Relaxed structures: Sc5In4Ge

Biaxial strain was applied to Sc5In4Ge in the (110) plane. Positive strain is tensile. Indices refer to the conventional cell of the ordered crystal (P4/mmm). The atoms and the rest of the lattice relaxed, so that the only stress is the imposed one.

Sc5In4Ge (P4/mmm), -3% biaxial strain in the (110) plane, relaxed in r2SCAN (VASP):
{"group": "Cmmm", "cell": {"a": 4.403, "b": 4.644, "c": 20.39}, "sites": [["Ge", "2c", 0, 0.5, 0.5], ["In", "4l", 0, 0.5, 0.1025], ["In", "4l", 0, 0.5, 0.3079], ["Sc", "2a", 0, 0, 0], ["Sc", "4k", 0, 0, 0.2051], ["Sc", "4k", 0, 0, 0.4133]]}

Sc5In4Ge (P4/mmm), -3% biaxial strain in the (110) plane, relaxed in PBEsol (VASP):
{"group": "Cmmm", "cell": {"a": 4.324, "b": 4.574, "c": 20.394}, "sites": [["Ge", "2c", 0, 0.5, 0.5], ["In", "4l", 0, 0.5, 0.1025], ["In", "4l", 0, 0.5, 0.3076], ["Sc", "2a", 0, 0, 0], ["Sc", "4k", 0, 0, 0.205], ["Sc", "4k", 0, 0, 0.413]]}

Sc5In4Ge (P4/mmm), -1.5% biaxial strain in the (110) plane, relaxed in r2SCAN (VASP):
{"group": "Cmmm", "cell": {"a": 4.471, "b": 4.591, "c": 20.705}, "sites": [["Ge", "2c", 0, 0.5, 0.5], ["In", "4l", 0, 0.5, 0.1025], ["In", "4l", 0, 0.5, 0.308], ["Sc", "2a", 0, 0, 0], ["Sc", "4k", 0, 0, 0.2052], ["Sc", "4k", 0, 0, 0.4136]]}

Sc5In4Ge (P4/mmm), -1.5% biaxial strain in the (110) plane, relaxed in PBEsol (VASP):
{"group": "Cmmm", "cell": {"a": 4.391, "b": 4.519, "c": 20.709}, "sites": [["Ge", "2c", 0, 0.5, 0.5], ["In", "4l", 0, 0.5, 0.1025], ["In", "4l", 0, 0.5, 0.3077], ["Sc", "2a", 0, 0, 0], ["Sc", "4k", 0, 0, 0.2049], ["Sc", "4k", 0, 0, 0.4133]]}

Sc5In4Ge (P4/mmm), +1.5% biaxial strain in the (110) plane, relaxed in r2SCAN (VASP):
{"group": "Cmmm", "cell": {"a": 4.48, "b": 4.607, "c": 21.336}, "sites": [["Ge", "2c", 0, 0.5, 0.5], ["In", "4l", 0, 0.5, 0.1026], ["In", "4l", 0, 0.5, 0.3083], ["Sc", "2a", 0, 0, 0], ["Sc", "4k", 0, 0, 0.2053], ["Sc", "4k", 0, 0, 0.4145]]}

Sc5In4Ge (P4/mmm), +1.5% biaxial strain in the (110) plane, relaxed in PBEsol (VASP):
{"group": "Cmmm", "cell": {"a": 4.4, "b": 4.525, "c": 21.34}, "sites": [["Ge", "2c", 0, 0.5, 0.5], ["In", "4l", 0, 0.5, 0.1026], ["In", "4l", 0, 0.5, 0.308], ["Sc", "2a", 0, 0, 0], ["Sc", "4k", 0, 0, 0.205], ["Sc", "4k", 0, 0, 0.414]]}

Sc5In4Ge (P4/mmm), +3% biaxial strain in the (110) plane, relaxed in r2SCAN (VASP):
{"group": "Cmmm", "cell": {"a": 4.424, "b": 4.675, "c": 21.651}, "sites": [["Ge", "2c", 0, 0.5, 0.5], ["In", "4l", 0, 0.5, 0.1028], ["In", "4l", 0, 0.5, 0.3088], ["Sc", "2a", 0, 0, 0], ["Sc", "4k", 0, 0, 0.2057], ["Sc", "4k", 0, 0, 0.4152]]}

Sc5In4Ge (P4/mmm), +3% biaxial strain in the (110) plane, relaxed in PBEsol (VASP):
{"group": "Cmmm", "cell": {"a": 4.346, "b": 4.592, "c": 21.655}, "sites": [["Ge", "2c", 0, 0.5, 0.5], ["In", "4l", 0, 0.5, 0.1026], ["In", "4l", 0, 0.5, 0.3083], ["Sc", "2a", 0, 0, 0], ["Sc", "4k", 0, 0, 0.205], ["Sc", "4k", 0, 0, 0.4145]]}

Sc5In4Ge (P4/mmm), +3% biaxial strain in the (110) plane, other dimensions held, relaxed in r2SCAN (VASP):
{"group": "Cmmm", "cell": {"a": 4.539, "b": 4.675, "c": 21.651}, "sites": [["Ge", "2c", 0, 0.5, 0.5], ["In", "4l", 0, 0.5, 0.1027], ["In", "4l", 0, 0.5, 0.3086], ["Sc", "2a", 0, 0, 0], ["Sc", "4k", 0, 0, 0.2054], ["Sc", "4k", 0, 0, 0.4153]]}

Sc5In4Ge (P4/mmm), +3% biaxial strain in the (110) plane, other dimensions held, relaxed in PBEsol (VASP):
{"group": "Cmmm", "cell": {"a": 4.458, "b": 4.592, "c": 21.655}, "sites": [["Ge", "2c", 0, 0.5, 0.5], ["In", "4l", 0, 0.5, 0.1026], ["In", "4l", 0, 0.5, 0.3082], ["Sc", "2a", 0, 0, 0], ["Sc", "4k", 0, 0, 0.205], ["Sc", "4k", 0, 0, 0.4148]]}
